Relaxed structures: Ge3Si3N8

In Ge3Si3N8, a fraction x of the Ge atoms was replaced by Hf. Every composition used one cell of 14 atoms with 3 of these sites, and the atoms and the lattice relaxed.

Ge3Si3N8 (Imm2), relaxed in PBEsol (Quantum ESPRESSO):
{"group": "Imm2", "cell": {"a": 5.636, "b": 5.661, "c": 7.993}, "sites": [["Ge", "2a", 0, 0, 0.2477], ["Ge", "4d", 0, 0.2499, 0.625], ["N", "4c", 0.2361, 0.5, 0.6091], ["N", "4c", 0.2445, 0, 0.6365], ["N", "4d", 0, 0.2338, 0.8747], ["N", "4d", 0, 0.2749, 0.3793], ["Si", "2b", 0, 0.5, 0.0028], ["Si", "4c", 0.2495, 0.5, 0.3751]]}

HfGe2Si3N8 (Cm), relaxed in PBEsol (Quantum ESPRESSO):
{"group": "Cm", "cell": {"a": 9.957, "b": 5.775, "c": 5.789, "beta": 125.02}, "sites": [["Ge", "2a", 0.1245, 0.5, 0.3771], ["Ge", "2a", 0.2428, 0, 0.735], ["Hf", "2a", 0.1308, 0.5, 0.8883], ["N", "2a", 0.3712, 0, 0.5928], ["N", "2a", 0.3718, 0.5, 0.6009], ["N", "2a", 0.3799, 0, 0.1554], ["N", "2a", 0.3843, 0.5, 0.1462], ["N", "4b", 0.1052, 0.2556, 0.5936], ["N", "4b", 0.1374, 0.2438, 0.1469], ["Si", "2a", 0.0077, 0, 0.0162], ["Si", "4b", 0.3759, 0.2465, 0.3784]]}

Hf2GeSi3N8 (Cm), relaxed in PBEsol (Quantum ESPRESSO):
{"group": "Cm", "cell": {"a": 10.109, "b": 5.821, "c": 6.046, "beta": 124.64}, "sites": [["Ge", "2a", 0.1229, 0.5, 0.378], ["Hf", "2a", 0.1325, 0.5, 0.8848], ["Hf", "2a", 0.2518, 0, 0.7596], ["N", "2a", 0.3618, 0.5, 0.5683], ["N", "2a", 0.3737, 0, 0.5879], ["N", "2a", 0.3818, 0.5, 0.128], ["N", "2a", 0.3864, 0, 0.1819], ["N", "4b", 0.0989, 0.2616, 0.5873], ["N", "4b", 0.1359, 0.246, 0.1408], ["Si", "2a", 0.0166, 0, 0.0382], ["Si", "4b", 0.3764, 0.2388, 0.3835]]}

Hf3Si3N8 (Imm2), unstable to distortion according to a learned potential, relaxed in PBEsol (Quantum ESPRESSO):
{"group": "Imm2", "cell": {"a": 5.707, "b": 6.184, "c": 8.825}, "sites": [["Hf", "2b", 0, 0.5, 0.2834], ["Hf", "4d", 0, 0.2597, 0.6305], ["N", "4c", 0.2429, 0.5, 0.5727], ["N", "4c", 0.2494, 0.5, 0.1182], ["N", "4d", 0, 0.1916, 0.3834], ["N", "4d", 0, 0.2902, 0.8761], ["Si", "2a", 0, 0, 0.9811], ["Si", "4c", 0.2483, 0, 0.4118]]}
